Relaxed structures: SnGe6Si

In SnGe6Si, one Si atom in 4 was replaced by B, Al or Ga. All runs used one cell of 32 atoms, in which the atoms and the lattice relaxed.

SnGe6Si (P3m1), relaxed in r2SCAN:
{"group": "P3m1", "cell": {"a": 4.061, "c": 13.374}, "sites": [["Ge", "1a", 0, 0, 0.1046], ["Ge", "1a", 0, 0, 0.5866], ["Ge", "1b", "1/3", "2/3", 0.6471], ["Ge", "1b", "1/3", "2/3", 0.8309], ["Ge", "1c", "2/3", "1/3", 0.1651], ["Ge", "1c", "2/3", "1/3", 0.3511], ["Si", "1a", 0, 0, 0.4072], ["Sn", "1a", 0, 0, 0.9074]]}

SnGe6Si (P3m1), relaxed in PBEsol:
{"group": "P3m1", "cell": {"a": 4.054, "c": 13.369}, "sites": [["Ge", "1a", 0, 0, 0.4138], ["Ge", "1a", 0, 0, 0.895], ["Ge", "1b", "1/3", "2/3", 0.1695], ["Ge", "1b", "1/3", "2/3", 0.3534], ["Ge", "1c", "2/3", "1/3", 0.6487], ["Ge", "1c", "2/3", "1/3", 0.8347], ["Si", "1a", 0, 0, 0.5931], ["Sn", "1a", 0, 0, 0.0918]]}

B substituting for Si in SnGe6Si (P3m1), 1 in 4, relaxed in r2SCAN:
{"group": "P3m1", "cell": {"a": 8.025, "c": 13.328}, "sites": [["B", "1a", 0, 0, 0.5924], ["Ge", "1a", 0, 0, 0.4331], ["Ge", "1a", 0, 0, 0.895], ["Ge", "1b", "1/3", "2/3", 0.6457], ["Ge", "1b", "1/3", "2/3", 0.8317], ["Ge", "1c", "2/3", "1/3", 0.1714], ["Ge", "1c", "2/3", "1/3", 0.3547], ["Ge", "3d", 0.0015, 0.5007, 0.4154], ["Ge", "3d", 0.1635, 0.3271, 0.3576], ["Ge", "3d", 0.166, 0.3321, 0.1738], ["Ge", "3d", 0.3048, 0.1524, 0.6423], ["Ge", "3d", 0.33, 0.165, 0.8294], ["Ge", "3d", 0.5006, 0.0012, 0.8919], ["Si", "3d", 0.5016, 0.0031, 0.5946], ["Sn", "1a", 0, 0, 0.0907], ["Sn", "3d", 0.0009, 0.5004, 0.0901]]}

B substituting for Si in SnGe6Si (P3m1), 1 in 4, relaxed in PBEsol:
{"group": "P3m1", "cell": {"a": 8.009, "c": 13.313}, "sites": [["B", "1a", 0, 0, 0.5929], ["Ge", "1a", 0, 0, 0.4342], ["Ge", "1a", 0, 0, 0.8948], ["Ge", "1b", "1/3", "2/3", 0.6451], ["Ge", "1b", "1/3", "2/3", 0.8313], ["Ge", "1c", "2/3", "1/3", 0.1717], ["Ge", "1c", "2/3", "1/3", 0.3551], ["Ge", "3d", 0.0016, 0.5008, 0.4158], ["Ge", "3d", 0.1632, 0.3264, 0.3581], ["Ge", "3d", 0.166, 0.332, 0.1741], ["Ge", "3d", 0.3033, 0.1516, 0.6418], ["Ge", "3d", 0.33, 0.165, 0.8289], ["Ge", "3d", 0.5006, 0.0013, 0.8915], ["Si", "3d", 0.5019, 0.0038, 0.5952], ["Sn", "1a", 0, 0, 0.0902], ["Sn", "3d", 0.0009, 0.5004, 0.0894]]}

Al substituting for Si in SnGe6Si (P3m1), 1 in 4, relaxed in r2SCAN:
{"group": "P3m1", "cell": {"a": 8.12, "c": 13.442}, "sites": [["Al", "1a", 0, 0, 0.5949], ["Ge", "1a", 0, 0, 0.4125], ["Ge", "1a", 0, 0, 0.8933], ["Ge", "1b", "1/3", "2/3", 0.6481], ["Ge", "1b", "1/3", "2/3", 0.8341], ["Ge", "1c", "2/3", "1/3", 0.1712], ["Ge", "1c", "2/3", "1/3", 0.3546], ["Ge", "3d", 0.0008, 0.5004, 0.415], ["Ge", "3d", 0.166, 0.332, 0.3526], ["Ge", "3d", 0.1672, 0.3343, 0.17], ["Ge", "3d", 0.3357, 0.1678, 0.8332], ["Ge", "3d", 0.3358, 0.1679, 0.6486], ["Ge", "3d", 0.5002, 0.0005, 0.895], ["Si", "3d", 0.5022, 0.0044, 0.595], ["Sn", "1a", 0, 0, 0.0905], ["Sn", "3d", 0.5002, 0.0003, 0.0908]]}

Al substituting for Si in SnGe6Si (P3m1), 1 in 4, relaxed in PBEsol:
{"group": "P3m1", "cell": {"a": 8.112, "c": 13.423}, "sites": [["Al", "1a", 0, 0, 0.5954], ["Ge", "1a", 0, 0, 0.4128], ["Ge", "1a", 0, 0, 0.893], ["Ge", "1b", "1/3", "2/3", 0.6478], ["Ge", "1b", "1/3", "2/3", 0.834], ["Ge", "1c", "2/3", "1/3", 0.1715], ["Ge", "1c", "2/3", "1/3", 0.3551], ["Ge", "3d", 0.001, 0.5005, 0.4153], ["Ge", "3d", 0.166, 0.332, 0.353], ["Ge", "3d", 0.1672, 0.3344, 0.1701], ["Ge", "3d", 0.3357, 0.1678, 0.833], ["Ge", "3d", 0.3359, 0.168, 0.6483], ["Ge", "3d", 0.5002, 0.0004, 0.8948], ["Si", "3d", 0.5021, 0.0043, 0.5953], ["Sn", "1a", 0, 0, 0.09], ["Sn", "3d", 0.5002, 0.0004, 0.0904]]}

Ga substituting for Si in SnGe6Si (P3m1), 1 in 4, relaxed in r2SCAN:
{"group": "P3m1", "cell": {"a": 8.111, "c": 13.436}, "sites": [["Ga", "1a", 0, 0, 0.5947], ["Ge", "1a", 0, 0, 0.414], ["Ge", "1a", 0, 0, 0.8933], ["Ge", "1b", "1/3", "2/3", 0.6481], ["Ge", "1b", "1/3", "2/3", 0.8341], ["Ge", "1c", "2/3", "1/3", 0.1712], ["Ge", "1c", "2/3", "1/3", 0.3545], ["Ge", "3d", 0.0009, 0.5004, 0.415], ["Ge", "3d", 0.1659, 0.3318, 0.3529], ["Ge", "3d", 0.167, 0.3341, 0.1702], ["Ge", "3d", 0.3338, 0.1669, 0.6482], ["Ge", "3d", 0.3352, 0.1676, 0.833], ["Ge", "3d", 0.5003, 0.0006, 0.8949], ["Si", "3d", 0.5019, 0.0038, 0.5948], ["Sn", "1a", 0, 0, 0.0903], ["Sn", "3d", 0.5001, 0.0002, 0.0909]]}

Ga substituting for Si in SnGe6Si (P3m1), 1 in 4, relaxed in PBEsol:
{"group": "P3m1", "cell": {"a": 8.101, "c": 13.417}, "sites": [["Ga", "1a", 0, 0, 0.595], ["Ge", "1a", 0, 0, 0.4143], ["Ge", "1a", 0, 0, 0.8931], ["Ge", "1b", "1/3", "2/3", 0.6478], ["Ge", "1b", "1/3", "2/3", 0.834], ["Ge", "1c", "2/3", "1/3", 0.1714], ["Ge", "1c", "2/3", "1/3", 0.355], ["Ge", "3d", 0.001, 0.5005, 0.4152], ["Ge", "3d", 0.1659, 0.3318, 0.3533], ["Ge", "3d", 0.1671, 0.3342, 0.1704], ["Ge", "3d", 0.3335, 0.1668, 0.6479], ["Ge", "3d", 0.3352, 0.1676, 0.8329], ["Ge", "3d", 0.5003, 0.0006, 0.8946], ["Si", "3d", 0.5019, 0.0038, 0.5951], ["Sn", "1a", 0, 0, 0.09], ["Sn", "3d", 0.5001, 0.0003, 0.0904]]}
